Relaxed structures: NbVMo6

In NbVMo6, one Nb atom in 4 was replaced by Zr or Hf. All runs used one cell of 32 atoms, in which the atoms and the lattice relaxed.

NbVMo6 (Amm2), relaxed in PBEsol:
{"group": "Amm2", "cell": {"a": 4.419, "b": 6.257, "c": 8.83}, "sites": [["Mo", "2a", 0, 0, 0.5037], ["Mo", "2b", 0.5, 0, 0.2521], ["Mo", "4d", 0, 0.248, 0.7515], ["Mo", "4e", 0.5, 0.2478, 0.502], ["Nb", "2a", 0, 0, 0], ["V", "2b", 0.5, 0, 0.7517]]}

NbVMo6 (Amm2), relaxed in r2SCAN+SOC:
{"group": "Amm2", "cell": {"a": 4.45, "b": 6.302, "c": 8.893}, "sites": [["Mo", "2a", 0, 0, 0.5039], ["Mo", "2b", 0.5, 0, 0.2519], ["Mo", "4d", 0, 0.2481, 0.7515], ["Mo", "4e", 0.5, 0.2475, 0.502], ["Nb", "2a", 0, 0, 0.9998], ["V", "2b", 0.5, 0, 0.752]]}

Zr substituting for Nb in NbVMo6 (Amm2), 1 in 4, relaxed in r2SCAN:
{"group": "Cmm2", "cell": {"a": 8.907, "b": 12.621, "c": 8.923}, "sites": [["Mo", "2a", 0, 0, 0.4962], ["Mo", "2b", 0, 0.5, 0.4961], ["Mo", "4c", 0.25, 0.25, 0.2486], ["Mo", "4d", 0.2494, 0.5, 0.7474], ["Mo", "4e", 0, 0.1256, 0.2516], ["Mo", "4e", 0, 0.1271, 0.7459], ["Mo", "4e", 0, 0.2509, 0.9959], ["Mo", "4e", 0, 0.3744, 0.7475], ["Mo", "4e", 0, 0.3764, 0.2495], ["Mo", "8f", 0.2472, 0.3727, 0.9977], ["Mo", "8f", 0.2495, 0.3763, 0.4979], ["Nb", "2b", 0, 0.5, 0.0003], ["Nb", "4e", 0, 0.2499, 0.5002], ["V", "4c", 0.25, 0.25, 0.7472], ["V", "4d", 0.2492, 0.5, 0.2492], ["Zr", "2a", 0, 0, 0.0004]]}

Zr substituting for Nb in NbVMo6 (Amm2), 1 in 4, relaxed in PBEsol:
{"group": "Cmm2", "cell": {"a": 8.845, "b": 12.533, "c": 8.858}, "sites": [["Mo", "2a", 0, 0, 0.4964], ["Mo", "2b", 0, 0.5, 0.4963], ["Mo", "4c", 0.25, 0.25, 0.2483], ["Mo", "4d", 0.2494, 0.5, 0.7472], ["Mo", "4e", 0, 0.1254, 0.2513], ["Mo", "4e", 0, 0.1271, 0.7462], ["Mo", "4e", 0, 0.2509, 0.9961], ["Mo", "4e", 0, 0.3743, 0.7476], ["Mo", "4e", 0, 0.3764, 0.2494], ["Mo", "8f", 0.2476, 0.3729, 0.9977], ["Mo", "8f", 0.2495, 0.3761, 0.4979], ["Nb", "2b", 0, 0.5, 0], ["Nb", "4e", 0, 0.2499, 0.5], ["V", "4c", 0.25, 0.25, 0.7475], ["V", "4d", 0.2492, 0.5, 0.2495], ["Zr", "2a", 0, 0, 0.0002]]}

Zr substituting for Nb in NbVMo6 (Amm2), 1 in 4, relaxed in r2SCAN+SOC:
{"group": "Cmm2", "cell": {"a": 8.907, "b": 12.623, "c": 8.923}, "sites": [["Mo", "2a", 0, 0, 0.4962], ["Mo", "2b", 0, 0.5, 0.4961], ["Mo", "4c", 0.25, 0.25, 0.2486], ["Mo", "4d", 0.2494, 0.5, 0.7474], ["Mo", "4e", 0, 0.1256, 0.2516], ["Mo", "4e", 0, 0.1271, 0.7459], ["Mo", "4e", 0, 0.2508, 0.9959], ["Mo", "4e", 0, 0.3744, 0.7475], ["Mo", "4e", 0, 0.3764, 0.2494], ["Mo", "8f", 0.2472, 0.3727, 0.9977], ["Mo", "8f", 0.2495, 0.3763, 0.4979], ["Nb", "2b", 0, 0.5, 0.0002], ["Nb", "4e", 0, 0.2499, 0.5001], ["V", "4c", 0.25, 0.25, 0.7473], ["V", "4d", 0.2492, 0.5, 0.2492], ["Zr", "2a", 0, 0, 0.0004]]}

Hf substituting for Nb in NbVMo6 (Amm2), 1 in 4, relaxed in r2SCAN:
{"group": "Cmm2", "cell": {"a": 8.903, "b": 12.615, "c": 8.919}, "sites": [["Hf", "2a", 0, 0, 0.0003], ["Mo", "2a", 0, 0, 0.4961], ["Mo", "2b", 0, 0.5, 0.4962], ["Mo", "4c", 0.25, 0.25, 0.2487], ["Mo", "4d", 0.2499, 0, 0.7481], ["Mo", "4e", 0, 0.1255, 0.2514], ["Mo", "4e", 0, 0.1271, 0.746], ["Mo", "4e", 0, 0.2501, 0.9959], ["Mo", "4e", 0, 0.3744, 0.7477], ["Mo", "4e", 0, 0.3763, 0.2493], ["Mo", "8f", 0.2471, 0.3727, 0.9978], ["Mo", "8f", 0.2495, 0.3763, 0.498], ["Nb", "2b", 0, 0.5, 0.0003], ["Nb", "4e", 0, 0.25, 0.5002], ["V", "4c", 0.25, 0.25, 0.7473], ["V", "4d", 0.25, 0, 0.2483]]}

Hf substituting for Nb in NbVMo6 (Amm2), 1 in 4, relaxed in PBEsol:
{"group": "Cmm2", "cell": {"a": 8.842, "b": 12.528, "c": 8.855}, "sites": [["Hf", "2a", 0, 0, 0.0001], ["Mo", "2a", 0, 0, 0.4964], ["Mo", "2b", 0, 0.5, 0.4964], ["Mo", "4c", 0.25, 0.25, 0.2484], ["Mo", "4d", 0.25, 0.5, 0.7478], ["Mo", "4e", 0, 0.1254, 0.2512], ["Mo", "4e", 0, 0.1271, 0.7461], ["Mo", "4e", 0, 0.2501, 0.9961], ["Mo", "4e", 0, 0.3743, 0.7477], ["Mo", "4e", 0, 0.3764, 0.2493], ["Mo", "8f", 0.2474, 0.3729, 0.9978], ["Mo", "8f", 0.2496, 0.3762, 0.498], ["Nb", "2b", 0, 0.5, 0], ["Nb", "4e", 0, 0.25, 0.5], ["V", "4c", 0.25, 0.25, 0.7476], ["V", "4d", 0.2499, 0.5, 0.2487]]}

Hf substituting for Nb in NbVMo6 (Amm2), 1 in 4, relaxed in r2SCAN+SOC:
{"group": "Cmm2", "cell": {"a": 8.904, "b": 12.616, "c": 8.919}, "sites": [["Hf", "2a", 0, 0, 0.0003], ["Mo", "2a", 0, 0, 0.4962], ["Mo", "2b", 0, 0.5, 0.4962], ["Mo", "4c", 0.25, 0.25, 0.2486], ["Mo", "4d", 0.2499, 0, 0.7482], ["Mo", "4e", 0, 0.1255, 0.2513], ["Mo", "4e", 0, 0.1271, 0.7461], ["Mo", "4e", 0, 0.25, 0.996], ["Mo", "4e", 0, 0.3744, 0.7477], ["Mo", "4e", 0, 0.3763, 0.2493], ["Mo", "8f", 0.2472, 0.3727, 0.9978], ["Mo", "8f", 0.2495, 0.3763, 0.498], ["Nb", "2b", 0, 0.5, 0.0003], ["Nb", "4e", 0, 0.25, 0.5002], ["V", "4c", 0.25, 0.25, 0.7473], ["V", "4d", 0.25, 0, 0.2482]]}
